Sr4RhAg2 (C2/m)

The starting structure is a calculated one from the Alexandria database (agm005994674).

Method
We optimised the atoms and lattice with plane-wave r2SCAN in our DFT code, keeping the symmetry. We then ran the hybrid HSE12 (our DFT code) on the result. For comparison we relaxed it with PBEsol (our DFT code) and the machine-learned potential MACE-MPA-0.

Computing times, on virtual CPUs of a shared AMD EPYC server
Method | k-points | One run
r2SCAN (our DFT code) | 9×9×6 | 83 s on 2 CPUs
r2SCAN (VASP) | 9×9×6 | not given
PBEsol (our DFT code) | 9×9×6 | 1.9 min on 1 CPU
r2SCAN+rVV10 (our DFT code) | 9×9×6 | 78 s on 2 CPUs
HSE06 (our DFT code) | 9×9×6 | 64 s on 16 CPUs
HSE12 (our DFT code) | 9×9×6 | 64 s on 16 CPUs
MACE-MPA-0 | n/a | under 1 s on 1 CPU
One run is the wall time to compute the 7-atom cell from scratch, at fixed geometry with those k-points, plus any analysis of its bands, orbitals and charges, which differs between methods.

HSE12 tends to make a metal's bands too wide and its moments too large, so a GGA is often nearer to measurement. HSE12 is a refit of the screened hybrid HSE06, with more exact exchange. The density of states is a broadened average over interpolated bands, and can be 20% or more from the value at the Fermi level itself.

Properties
Formation energy (eV/atom): r2SCAN gives −0.214, PBEsol gives −0.179, MACE-MPA-0 gives −0.248
Volume per atom (Å³): r2SCAN gives 33.69, PBEsol gives 32.07, MACE-MPA-0 gives 34.31
Bulk modulus (GPa): PBEsol gives 28, MACE-MPA-0 gives 24
Density of states at E_F (states/eV per atom): r2SCAN gives 0.57, PBEsol gives 0.61, HSE12 gives 0.48
Shear modulus (GPa): PBEsol gives 12, MACE-MPA-0 gives 12
Debye temperature from elasticity (K): PBEsol gives 164, MACE-MPA-0 gives 162
Highest phonon at Γ (cm⁻¹): PBEsol gives 144, MACE-MPA-0 gives 126

It has no band gap in r2SCAN. It has none in HSE06 or HSE12 either.

Stability
At 0 K, PBEsol finds no imaginary vibration at the zone centre, though MACE-MPA-0 finds a vibration that is very soft or unstable.

Structure
The crystal is monoclinic, C2/m (No. 12), with a = 15.988 Å, b = 4.602 Å, c = 6.590 Å, β = 103.4°. Its sites are Sr 4i (0.1487, 0, 0.814), 4i (0.5803, 0, 0.264); Rh 2a (0, 0, 0); Ag 4i (0.2345, 0, 0.365).